Relaxed structures: KLiSO

In KLiSO, every K atom was replaced by Na, Rb or Cs. Each began in the structure of KLiSO, and the atoms and the lattice relaxed within its symmetry.

KLiSO (P3m1), unstable to distortion according to a learned potential, relaxed in LAK (VASP):
{"group": "P3m1", "cell": {"a": 4.389, "c": 9.805}, "sites": [["K", "1a", 0, 0, 0.4918], ["K", "1c", "2/3", "1/3", 0.8191], ["Li", "1a", 0, 0, 0.1829], ["Li", "1b", "1/3", "2/3", 0.0267], ["O", "1b", "1/3", "2/3", 0.8485], ["O", "1c", "2/3", "1/3", 0.3133], ["S", "1b", "1/3", "2/3", 0.6747], ["S", "1c", "2/3", "1/3", 0.1428]]}

KLiSO (P3m1), unstable to distortion according to a learned potential, relaxed in PBE+D3 (CP2K):
{"group": "P3m1", "cell": {"a": 4.396, "c": 9.862}, "sites": [["K", "1a", 0, 0, 0.4895], ["K", "1c", "2/3", "1/3", 0.8175], ["Li", "1a", 0, 0, 0.1815], ["Li", "1b", "1/3", "2/3", 0.0267], ["O", "1b", "1/3", "2/3", 0.8497], ["O", "1c", "2/3", "1/3", 0.3161], ["S", "1b", "1/3", "2/3", 0.674], ["S", "1c", "2/3", "1/3", 0.1449]]}

NaLiSO (P3m1), unstable to distortion according to a learned potential, relaxed in LAK (VASP):
{"group": "P3m1", "cell": {"a": 3.986, "c": 9.464}, "sites": [["Li", "1a", 0, 0, 0.2265], ["Li", "1b", "1/3", "2/3", 0.0248], ["Na", "1a", 0, 0, 0.5086], ["Na", "1c", "2/3", "1/3", 0.7982], ["O", "1b", "1/3", "2/3", 0.8358], ["O", "1c", "2/3", "1/3", 0.3164], ["S", "1b", "1/3", "2/3", 0.6547], ["S", "1c", "2/3", "1/3", 0.1351]]}

RbLiSO (P3m1), unstable to distortion according to a learned potential, relaxed in LAK (VASP):
{"group": "P3m1", "cell": {"a": 4.599, "c": 9.969}, "sites": [["Li", "1a", 0, 0, 0.1656], ["Li", "1b", "1/3", "2/3", 0.0274], ["O", "1b", "1/3", "2/3", 0.8524], ["O", "1c", "2/3", "1/3", 0.3137], ["Rb", "1a", 0, 0, 0.4849], ["Rb", "1c", "2/3", "1/3", 0.8263], ["S", "1b", "1/3", "2/3", 0.6816], ["S", "1c", "2/3", "1/3", 0.1481]]}

RbLiSO (P3m1), unstable to distortion according to a learned potential, relaxed in PBE+D3 (CP2K):
{"group": "P3m1", "cell": {"a": 4.626, "c": 9.995}, "sites": [["Li", "1a", 0, 0, 0.1616], ["Li", "1b", "1/3", "2/3", 0.0282], ["O", "1b", "1/3", "2/3", 0.8545], ["O", "1c", "2/3", "1/3", 0.3167], ["Rb", "1a", 0, 0, 0.4822], ["Rb", "1c", "2/3", "1/3", 0.8253], ["S", "1b", "1/3", "2/3", 0.6812], ["S", "1c", "2/3", "1/3", 0.1502]]}

CsLiSO (P3m1), unstable to distortion according to a learned potential, relaxed in LAK (VASP):
{"group": "P3m1", "cell": {"a": 4.848, "c": 10.206}, "sites": [["Cs", "1a", 0, 0, 0.4757], ["Cs", "1c", "2/3", "1/3", 0.8319], ["Li", "1a", 0, 0, 0.156], ["Li", "1b", "1/3", "2/3", 0.0245], ["O", "1b", "1/3", "2/3", 0.8528], ["O", "1c", "2/3", "1/3", 0.3162], ["S", "1b", "1/3", "2/3", 0.6866], ["S", "1c", "2/3", "1/3", 0.1563]]}

CsLiSO (P3m1), unstable to distortion according to a learned potential, relaxed in PBE+D3 (CP2K):
{"group": "P3m1", "cell": {"a": 4.876, "c": 10.184}, "sites": [["Cs", "1a", 0, 0, 0.4733], ["Cs", "1c", "2/3", "1/3", 0.8324], ["Li", "1a", 0, 0, 0.1465], ["Li", "1b", "1/3", "2/3", 0.0284], ["O", "1b", "1/3", "2/3", 0.8574], ["O", "1c", "2/3", "1/3", 0.3178], ["S", "1b", "1/3", "2/3", 0.688], ["S", "1c", "2/3", "1/3", 0.1562]]}

RbLiSO (P3m1), held on the lattice of KLiSO, relaxed in PBE (Quantum ESPRESSO):
{"group": "P3m1", "cell": {"a": 4.424, "c": 9.951}, "sites": [["Li", "1a", 0, 0, 0.1699], ["Li", "1b", "1/3", "2/3", 0.0269], ["O", "1b", "1/3", "2/3", 0.8525], ["O", "1c", "2/3", "1/3", 0.3116], ["Rb", "1a", 0, 0, 0.485], ["Rb", "1c", "2/3", "1/3", 0.8291], ["S", "1b", "1/3", "2/3", 0.6805], ["S", "1c", "2/3", "1/3", 0.1446]]}

RbLiSO (P3m1), held on the lattice of KLiSO, relaxed in LAK (VASP):
{"group": "P3m1", "cell": {"a": 4.389, "c": 9.805}, "sites": [["Li", "1a", 0, 0, 0.1745], ["Li", "1b", "1/3", "2/3", 0.0287], ["O", "1b", "1/3", "2/3", 0.8507], ["O", "1c", "2/3", "1/3", 0.3141], ["Rb", "1a", 0, 0, 0.4796], ["Rb", "1c", "2/3", "1/3", 0.8293], ["S", "1b", "1/3", "2/3", 0.6775], ["S", "1c", "2/3", "1/3", 0.1456]]}

RbLiSO (P3m1), held on the lattice of KLiSO, relaxed in PBE+D3 (CP2K):
{"group": "P3m1", "cell": {"a": 4.396, "c": 9.863}, "sites": [["Li", "1a", 0, 0, 0.1749], ["Li", "1b", "1/3", "2/3", 0.0287], ["O", "1b", "1/3", "2/3", 0.8523], ["O", "1c", "2/3", "1/3", 0.3137], ["Rb", "1a", 0, 0, 0.4799], ["Rb", "1c", "2/3", "1/3", 0.8291], ["S", "1b", "1/3", "2/3", 0.6774], ["S", "1c", "2/3", "1/3", 0.1441]]}
